HfTiCo2B6 (Amm2)

HfTiCo2B6 was derived from TiCoB3 (Cmcm) by making a 1 + 1 superlattice of Ti and Hf (001) planes (on the ordered crystal's own axes).

Our DFT code relaxed the cell in r2SCAN, with our DFT code's soft PAW datasets, plane waves to 500 eV, Gaussian smearing of 0.1 eV. That geometry also served for the hybrid HSE06 (our DFT code). A copy was also relaxed with PBEsol (our DFT code).

Computing times, on virtual CPUs of a shared AMD EPYC server
Method | k-points | One run
r2SCAN (our DFT code) | 10×10×10 | 2.2 min on 1 CPU
r2SCAN (VASP) | 10×10×10 | not given
PBEsol (our DFT code) | 10×10×10 | 1.7 min on 1 CPU
r2SCAN+rVV10 (our DFT code) | 10×10×10 | 88 s on 1 CPU
HSE06 (our DFT code) | 10×10×10 | 3.4 min on 12 CPUs
HISS (our DFT code) | 10×10×10 | 3.2 min on 12 CPUs
PBEsol+DMFT (w2dynamics) | 12×12×12 | not given
One run is the wall time to compute the 10-atom cell from scratch, at fixed geometry with those k-points, plus any analysis of its bands, orbitals and charges, which differs between methods. DMFT's k-points and times are for primitive cells, which can have fewer atoms, and one run covers its bands and all the iterations of its loop.

The properties listed below are for a state with no moment on Co. HSE06 tends to make a metal's bands too wide and its moments too large, so a GGA is often nearer to measurement. The density of states is a broadened average over interpolated bands, and can be 20% or more from the value at the Fermi level itself.

The crystal is orthorhombic (Amm2). Its primitive cell in JSON:
{"lattice_angstrom": [[0.0, 0.0, -3.0531], [0.5627, -3.1649, 0.0], [-8.9474, 0.0416, 0.0]], "species": ["B", "B", "B", "B", "B", "B", "Hf", "Ti", "Co", "Co"], "fractional": [[0.75, 0.3715, 0.743], [0.25, 0.6312, 0.2624], [0.75, 0.4716, 0.9432], [0.25, 0.5219, 0.0438], [0.75, 0.6831, 0.3663], [0.25, 0.3198, 0.6395], [0.75, 0.0758, 0.1515], [0.25, 0.9221, 0.8441], [0.75, 0.7962, 0.5924], [0.25, 0.2068, 0.4137]]}

Method | Formation energy (eV/atom) | Volume per atom (Å³) | Density of states within 0.4 eV of E_F (states/eV per atom)
r2SCAN | −0.700 | 8.64 | 0.22
HSE06 | n/a | n/a | 0.13
PBEsol | −0.776 | 8.53 | 0.26

It has no band gap in r2SCAN. It has none in HSE06 or HISS either. Dynamical mean-field theory (PBEsol+DMFT in w2dynamics; U = 7.3 eV and J = 0.88 eV on Co d; U = 3.7 eV and J = 0.57 eV on Ti d) describes the paramagnet at 600 K. Such results depend on U and J. The paramagnet is a Fermi liquid. It has a mass enhancement of 1.2 and no large unscreened d moment.

At 0 K, the machine-learned potential PET-OMat-S finds no imaginary vibration in a supercell of 40 atoms.